Relaxed structures: YSc2InN4

In YSc2InN4, one In atom in 6 was replaced by Ge or Cd. All runs used one cell of 48 atoms, in which the atoms and the lattice relaxed.

YSc2InN4 (Cmmm), relaxed in r2SCAN+D3(BJ):
{"group": "Cmmm", "cell": {"a": 6.486, "b": 9.328, "c": 3.284}, "sites": [["In", "2b", 0, 0.5, 0], ["N", "4h", 0.2463, 0.5, 0.5], ["N", "4i", 0, 0.2488, 0], ["Sc", "4f", 0.25, 0.25, 0.5], ["Y", "2a", 0, 0, 0]]}

YSc2InN4 (Cmmm), relaxed in HSE06:
{"group": "Cmmm", "cell": {"a": 6.492, "b": 9.335, "c": 3.286}, "sites": [["In", "2b", 0, 0.5, 0], ["N", "4h", 0.2464, 0.5, 0.5], ["N", "4i", 0, 0.2487, 0], ["Sc", "4f", 0.25, 0.25, 0.5], ["Y", "2a", 0, 0, 0]]}

Ge substituting for In in YSc2InN4 (Cmmm), 1 in 6, relaxed in r2SCAN:
{"group": "C2/m", "cell": {"a": 14.608, "b": 9.326, "c": 9.22, "beta": 109.0}, "sites": [["Ge", "2d", 0, 0.5, 0.5], ["In", "2a", 0, 0, 0], ["In", "4i", 0.1659, 0.5, 0.3338], ["In", "4i", 0.1669, 0, 0.8338], ["N", "4g", 0, 0.2527, 0], ["N", "4h", 0, 0.2586, 0.5], ["N", "4i", 0.0005, 0, 0.2494], ["N", "4i", 0.0016, 0.5, 0.2679], ["N", "4i", 0.1518, 0.5, 0.5738], ["N", "4i", 0.1658, 0, 0.0813], ["N", "4i", 0.1667, 0.5, 0.0862], ["N", "4i", 0.1676, 0, 0.585], ["N", "8j", 0.1662, 0.2506, 0.8331], ["N", "8j", 0.1679, 0.2477, 0.3343], ["Sc", "8j", 0, 0.2497, 0.2511], ["Sc", "8j", 0.1662, 0.2491, 0.5833], ["Sc", "8j", 0.1667, 0.2498, 0.0834], ["Y", "2b", 0, 0.5, 0], ["Y", "2c", 0, 0, 0.5], ["Y", "4i", 0.1665, 0.5, 0.8341], ["Y", "4i", 0.1681, 0, 0.3339]]}

Ge substituting for In in YSc2InN4 (Cmmm), 1 in 6, relaxed in PBEsol:
{"group": "C2/m", "cell": {"a": 14.528, "b": 9.284, "c": 9.162, "beta": 109.1}, "sites": [["Ge", "2d", 0, 0.5, 0.5], ["In", "2a", 0, 0, 0], ["In", "4i", 0.1659, 0.5, 0.3337], ["In", "4i", 0.1669, 0, 0.8338], ["N", "4g", 0, 0.2535, 0], ["N", "4h", 0, 0.2579, 0.5], ["N", "4i", 0.0009, 0, 0.25], ["N", "4i", 0.0013, 0.5, 0.2672], ["N", "4i", 0.1522, 0.5, 0.5745], ["N", "4i", 0.166, 0, 0.0818], ["N", "4i", 0.1665, 0.5, 0.0857], ["N", "4i", 0.1673, 0, 0.5845], ["N", "8j", 0.1663, 0.2514, 0.8332], ["N", "8j", 0.1679, 0.2469, 0.3342], ["Sc", "8j", 0.0001, 0.2495, 0.2509], ["Sc", "8j", 0.1663, 0.2489, 0.5834], ["Sc", "8j", 0.1667, 0.2498, 0.0834], ["Y", "2b", 0, 0.5, 0], ["Y", "2c", 0, 0, 0.5], ["Y", "4i", 0.1666, 0.5, 0.8345], ["Y", "4i", 0.1685, 0, 0.3341]]}

Ge substituting for In in YSc2InN4 (Cmmm), 1 in 6, relaxed in r2SCAN+D3(BJ):
{"group": "C2/m", "cell": {"a": 14.558, "b": 9.287, "c": 9.187, "beta": 109.01}, "sites": [["Ge", "2d", 0, 0.5, 0.5], ["In", "2a", 0, 0, 0], ["In", "4i", 0.166, 0.5, 0.3337], ["In", "4i", 0.1669, 0, 0.8338], ["N", "4g", 0, 0.2526, 0], ["N", "4h", 0, 0.259, 0.5], ["N", "4i", 0.0005, 0, 0.2494], ["N", "4i", 0.0016, 0.5, 0.2679], ["N", "4i", 0.1519, 0.5, 0.5739], ["N", "4i", 0.1658, 0, 0.0812], ["N", "4i", 0.1668, 0.5, 0.0863], ["N", "4i", 0.1676, 0, 0.5851], ["N", "8j", 0.1662, 0.2505, 0.8331], ["N", "8j", 0.1679, 0.2479, 0.3343], ["Sc", "8j", 0.0001, 0.2497, 0.251], ["Sc", "8j", 0.1662, 0.2491, 0.5833], ["Sc", "8j", 0.1667, 0.2498, 0.0834], ["Y", "2b", 0, 0.5, 0], ["Y", "2c", 0, 0, 0.5], ["Y", "4i", 0.1665, 0.5, 0.8342], ["Y", "4i", 0.1683, 0, 0.334]]}

Ge substituting for In in YSc2InN4 (Cmmm), 1 in 6, relaxed in HSE06:
{"group": "C2/m", "cell": {"a": 14.554, "b": 9.3, "c": 9.195, "beta": 109.01}, "sites": [["Ge", "2d", 0, 0.5, 0.5], ["In", "2a", 0, 0, 0], ["In", "4i", 0.1659, 0.5, 0.3337], ["In", "4i", 0.167, 0, 0.8338], ["N", "4g", 0, 0.2525, 0], ["N", "4h", 0, 0.2592, 0.5], ["N", "4i", 0.0004, 0, 0.2495], ["N", "4i", 0.0017, 0.5, 0.2684], ["N", "4i", 0.1513, 0.5, 0.5736], ["N", "4i", 0.1658, 0, 0.0814], ["N", "4i", 0.1667, 0.5, 0.0861], ["N", "4i", 0.1678, 0, 0.5849], ["N", "8j", 0.1663, 0.2505, 0.8331], ["N", "8j", 0.1678, 0.248, 0.3342], ["Sc", "8j", 0.0001, 0.2497, 0.2512], ["Sc", "8j", 0.1661, 0.2492, 0.5831], ["Sc", "8j", 0.1666, 0.2498, 0.0834], ["Y", "2b", 0, 0.5, 0], ["Y", "2c", 0, 0, 0.5], ["Y", "4i", 0.1664, 0.5, 0.8341], ["Y", "4i", 0.1681, 0, 0.3339]]}

Cd substituting for In in YSc2InN4 (Cmmm), 1 in 6, spin-polarized, relaxed in r2SCAN:
{"group": "C2/m", "cell": {"a": 14.718, "b": 9.363, "c": 9.272, "beta": 109.13}, "sites": [["Cd", "2d", 0, 0.5, 0.5], ["In", "2a", 0, 0, 0], ["In", "4i", 0.1667, 0, 0.8332], ["In", "4i", 0.1672, 0.5, 0.3333], ["N", "4g", 0, 0.251, 0], ["N", "4h", 0, 0.2448, 0.5], ["N", "4i", 0.0014, 0.5, 0.2473], ["N", "4i", 0.0014, 0, 0.7528], ["N", "4i", 0.1654, 0, 0.0807], ["N", "4i", 0.1678, 0, 0.5859], ["N", "4i", 0.1682, 0.5, 0.0855], ["N", "4i", 0.1689, 0.5, 0.582], ["N", "8j", 0.1662, 0.2492, 0.3334], ["N", "8j", 0.1665, 0.2516, 0.8329], ["Sc", "8j", 0, 0.2514, 0.7499], ["Sc", "8j", 0.1665, 0.2513, 0.5828], ["Sc", "8j", 0.1666, 0.2502, 0.0832], ["Y", "2b", 0, 0.5, 0], ["Y", "2c", 0, 0, 0.5], ["Y", "4i", 0.1654, 0, 0.3326], ["Y", "4i", 0.1665, 0.5, 0.8322]]}

Cd substituting for In in YSc2InN4 (Cmmm), 1 in 6, spin-polarized, relaxed in PBEsol:
{"group": "C2/m", "cell": {"a": 14.629, "b": 9.321, "c": 9.21, "beta": 109.24}, "sites": [["Cd", "2d", 0, 0.5, 0.5], ["In", "2a", 0, 0, 0], ["In", "4i", 0.1667, 0, 0.8332], ["In", "4i", 0.1672, 0.5, 0.3333], ["N", "4g", 0, 0.2519, 0], ["N", "4h", 0, 0.2442, 0.5], ["N", "4i", 0.001, 0.5, 0.2472], ["N", "4i", 0.0011, 0, 0.7523], ["N", "4i", 0.1657, 0, 0.0813], ["N", "4i", 0.1675, 0, 0.5853], ["N", "4i", 0.1679, 0.5, 0.0849], ["N", "4i", 0.169, 0.5, 0.5826], ["N", "8j", 0.1662, 0.2483, 0.3334], ["N", "8j", 0.1665, 0.2525, 0.8329], ["Sc", "8j", 0.0001, 0.2516, 0.2504], ["Sc", "8j", 0.1662, 0.2515, 0.5826], ["Sc", "8j", 0.1666, 0.2502, 0.0832], ["Y", "2b", 0, 0.5, 0], ["Y", "2c", 0, 0, 0.5], ["Y", "4i", 0.1654, 0, 0.3327], ["Y", "4i", 0.1664, 0.5, 0.8321]]}

Cd substituting for In in YSc2InN4 (Cmmm), 1 in 6, spin-polarized, relaxed in r2SCAN+D3(BJ):
{"group": "C2/m", "cell": {"a": 14.668, "b": 9.324, "c": 9.239, "beta": 109.14}, "sites": [["Cd", "2d", 0, 0.5, 0.5], ["In", "2a", 0, 0, 0], ["In", "4i", 0.1667, 0, 0.8332], ["In", "4i", 0.1672, 0.5, 0.3333], ["N", "4g", 0, 0.2509, 0], ["N", "4h", 0, 0.245, 0.5], ["N", "4i", 0.0014, 0.5, 0.2475], ["N", "4i", 0.0014, 0, 0.7528], ["N", "4i", 0.1654, 0, 0.0807], ["N", "4i", 0.1678, 0, 0.5859], ["N", "4i", 0.1682, 0.5, 0.0855], ["N", "4i", 0.1688, 0.5, 0.582], ["N", "8j", 0.1662, 0.2493, 0.3334], ["N", "8j", 0.1665, 0.2515, 0.8329], ["Sc", "8j", 0, 0.2514, 0.7499], ["Sc", "8j", 0.1665, 0.2513, 0.5828], ["Sc", "8j", 0.1666, 0.2502, 0.0832], ["Y", "2b", 0, 0.5, 0], ["Y", "2c", 0, 0, 0.5], ["Y", "4i", 0.1654, 0, 0.3326], ["Y", "4i", 0.1665, 0.5, 0.8322]]}

Cd substituting for In in YSc2InN4 (Cmmm), 1 in 6, spin-polarized, relaxed in HSE06:
{"group": "C2/m", "cell": {"a": 14.68, "b": 9.336, "c": 9.244, "beta": 109.12}, "sites": [["Cd", "2d", 0, 0.5, 0.5], ["In", "2a", 0, 0, 0], ["In", "4i", "1/6", 0, 0.8332], ["In", "4i", 0.1673, 0.5, 0.3333], ["N", "4g", 0, 0.251, 0], ["N", "4h", 0, 0.2443, 0.5], ["N", "4i", 0.0014, 0, 0.7529], ["N", "4i", 0.0015, 0.5, 0.2473], ["N", "4i", 0.1654, 0, 0.0808], ["N", "4i", 0.1678, 0, 0.5859], ["N", "4i", 0.1682, 0.5, 0.0855], ["N", "4i", 0.1689, 0.5, 0.5822], ["N", "8j", 0.1662, 0.2492, 0.3334], ["N", "8j", 0.1665, 0.2516, 0.8329], ["Sc", "8j", 0, 0.251, 0.7499], ["Sc", "8j", 0.1664, 0.2513, 0.5827], ["Sc", "8j", 0.1666, 0.2502, 0.0832], ["Y", "2b", 0, 0.5, 0], ["Y", "2c", 0, 0, 0.5], ["Y", "4i", 0.1654, 0, 0.3327], ["Y", "4i", 0.1666, 0.5, 0.8323]]}
